Tetragonal TaTi2Ru from first principles

This crystal was modelled from ZrTi2Ru (P4/mmm) by replacing Zr by Ta.

r2SCAN: meta-GGA DFT (our DFT code), gave the structure
PBEsol: plane-wave DFT (our DFT code), relaxed for itself

Computing times, on virtual CPUs of a shared AMD EPYC server
Method | k-points | One run
r2SCAN (our DFT code) | 12×12×6 | 37 s on 1 CPU
PBEsol (our DFT code) | 12×12×6 | 26 s on 1 CPU
r2SCAN+rVV10 (VASP) | 12×12×6 | not given
TM (VASP) | 12×12×6 | not given
HSE06 (our DFT code) | 10×10×5 | 32 s on 4 CPUs
HISS (our DFT code) | 10×10×5 | 31 s on 4 CPUs
RPA@r2SCAN (VASP) | n/a | not given
One run is the wall time to compute the 4-atom cell from scratch, at fixed geometry with those k-points, plus any analysis of its bands, orbitals and charges, which differs between methods. The RPA's time for a cell covers about twenty starts of its program, on the primitive cell and several k-meshes, which count as one run.

The plasma energy is the unscreened one, from the bands' slopes on the Fermi surface, which was sampled on a fine grid of its own, and not on the k-mesh. It is not the plasmon's energy, which is shifted by transitions between bands. Among metals that have been measured, Drude fits to optical data mostly come within 10% of such values for simple and noble metals. They are up to about 40% lower for transition metals and their compounds, and lower still for strongly correlated ones. The mean over directions is a root mean square, and can be far from the value in any one direction: here the values in the basal plane and along c differ by a factor of up to 1.7. Spin-orbit coupling can matter with Ta: in tests on metals with 5d elements, it lowered the plasma energy by 5% typically and 17% at most. The resistivity is only the part that phonons cause in a perfect, ordered crystal, by the Boltzmann equation with harmonic phonons and no thermal expansion. In tests, half of 74 compounds measured 1.1 to 2 times r2SCAN's value, or 1.2 to 2.1 times PBEsol's, in part from their defects. A quarter measured more, carbides often several times as much, and a few about a third less than was computed. Spin-orbit coupling is left out, and can matter with Ta: in tests with Ta, W, Re, Ir and Pt, leaving it out put the resistivity 4 to 36% low. The mean over directions is the inverse of the mean conductivity, and is near a polycrystal's value.

Formation energy (eV/atom): r2SCAN gives −0.401, PBEsol gives −0.360
Volume per atom (Å³): r2SCAN gives 15.93, PBEsol gives 15.53
Resistivity from phonons at 300 K (mean over directions), in μΩ cm: r2SCAN gives 30.2, PBEsol gives 23.2
Drude plasma energy (mean over directions), in eV: r2SCAN gives 5.06, PBEsol gives 5.38

It has no band gap in r2SCAN, and the states at the Fermi level are mainly Ti d and Ta d. It has none in HSE06 or HISS either.

At 0 K, r2SCAN finds no imaginary vibration in a supercell of 128 atoms. The RPA's numerical error is about 5 meV per atom in a crystal with a clear gap and 15 in one without, or at times three times that, so it doesn't resolve smaller differences. In RPA@r2SCAN (VASP), at the r2SCAN geometry, this crystal's formation energy from the elements is −0.338 eV/atom.

The crystal is tetragonal (P4/mmm). Its primitive cell in fractional coordinates:
a, b, c = 3.069, 3.069, 6.765 Å; α, β, γ = 90°, 90°, 90°
Ti 0.5 0.5 0.276
Ti 0.5 0.5 0.724
Ta 0 0 0
Ru 0 0 0.5